Sr2Cu3S5 (Immm)

This crystal was modelled from Sr2Cu3O5 (Immm) by replacing O by S.

How was it computed?
r2SCAN: meta-GGA DFT (VASP), gave the structure
HSE06: hybrid DFT (VASP), at the r2SCAN geometry
PBEsol: plane-wave DFT (VASP), relaxed for itself
MACE-MPA-0: machine-learned potential, relaxed for itself

Computing times, on virtual CPUs of a shared Intel Xeon server
Method | k-points | One run
r2SCAN (VASP) | 8×8×8 | not given
PBEsol (VASP) | 8×8×8 | not given
v2-sregTM (VASP) | 8×8×8 | not given
HSE06 (VASP) | 8×8×8 | not given
MACE-MPA-0 | n/a | under 1 s on 1 CPU
PBEsol+DMFT (w2dynamics) | 10×10×10 | 16 min on 16 CPUs
One run is the wall time to compute the 10-atom cell from scratch, at fixed geometry with those k-points, plus any analysis of its bands, orbitals and charges, which differs between methods. HSE06 (VASP) takes its exact exchange from every second k-point along each axis. DMFT's k-points and times are for primitive cells, which can have fewer atoms, and one run covers its bands and all the iterations of its loop.

The formation energy's elemental references include the S8 molecule. HSE06 tends to make a metal's bands too wide and its moments too large, so a GGA is often nearer to measurement. The density of states is a broadened average over interpolated bands, and can be 20% or more from the value at the Fermi level itself.

What does the calculation predict?
Method | Formation energy (eV/atom) | Volume per atom (Å³) | Density of states within 0.4 eV of E_F (states/eV per atom)
r2SCAN | −1.049 | 20.31 | 0.38
HSE06 | n/a | n/a | 0.23
PBEsol | −0.920 | 19.66 | 0.40
MACE-MPA-0 | −0.876 | 20.72 | n/a

It has no band gap in r2SCAN, and the states at the Fermi level are mainly S p and Cu d. It has none in HSE06 either. Dynamical mean-field theory (PBEsol+DMFT in w2dynamics; U = 9.4 eV and J = 0.98 eV on Cu d; a static U of 3 eV on S p) describes the paramagnet at 600 K. Such results depend on U and J, and some true Mott insulators stay metals. The paramagnet is a Fermi liquid. It has a mass enhancement of 1.0 and no large unscreened d moment.

What is known of its stability?
At 0 K, MACE-MPA-0 finds it unstable against strain.

Where are the atoms?
The crystal is orthorhombic (Immm). Its primitive cell in extended XYZ format, in Å:
10
Lattice="-3.9907 0 0 0 4.7548 0 1.9953 -2.3774 -10.7047" pbc="T T T"
S 0 2.377 0
S -1.995 2.377 -8.441
S 0 0 -2.264
S 0 2.377 -4.927
S -1.995 0 -5.777
Cu 0 0 0
Cu -1.995 2.377 -6.072
Cu 0 0 -4.633
Sr -1.995 2.377 -2.292
Sr 0 0 -8.413